Relaxed structures: LaIrSi3

In LaIrSi3, every La atom was replaced by Ca, Sc or Ce. Each began in the structure of LaIrSi3, and the atoms and the lattice relaxed within its symmetry.

ScIrSi3 (I4mm), relaxed in PBE:
{"group": "I4mm", "cell": {"a": 4.093, "c": 9.832}, "sites": [["Ir", "2a", 0, 0, 0.3504], ["Sc", "2a", 0, 0, 0.009], ["Si", "2a", 0, 0, 0.5841], ["Si", "4b", 0, 0.5, 0.2335]]}

CeIrSi3 (I4mm), spin-polarized, relaxed in PBE:
{"group": "I4mm", "cell": {"a": 4.241, "c": 9.809}, "sites": [["Ce", "2a", 0, 0, 0.004], ["Ir", "2a", 0, 0, 0.3463], ["Si", "2a", 0, 0, 0.5872], ["Si", "4b", 0, 0.5, 0.2365]]}

ScIrSi3 (I4mm), held on the lattice of LaIrSi3, relaxed in PBE:
{"group": "I4mm", "cell": {"a": 4.299, "c": 9.892}, "sites": [["Ir", "2a", 0, 0, 0.3439], ["Sc", "2a", 0, 0, 0.0138], ["Si", "2a", 0, 0, 0.5818], ["Si", "4b", 0, 0.5, 0.2355]]}
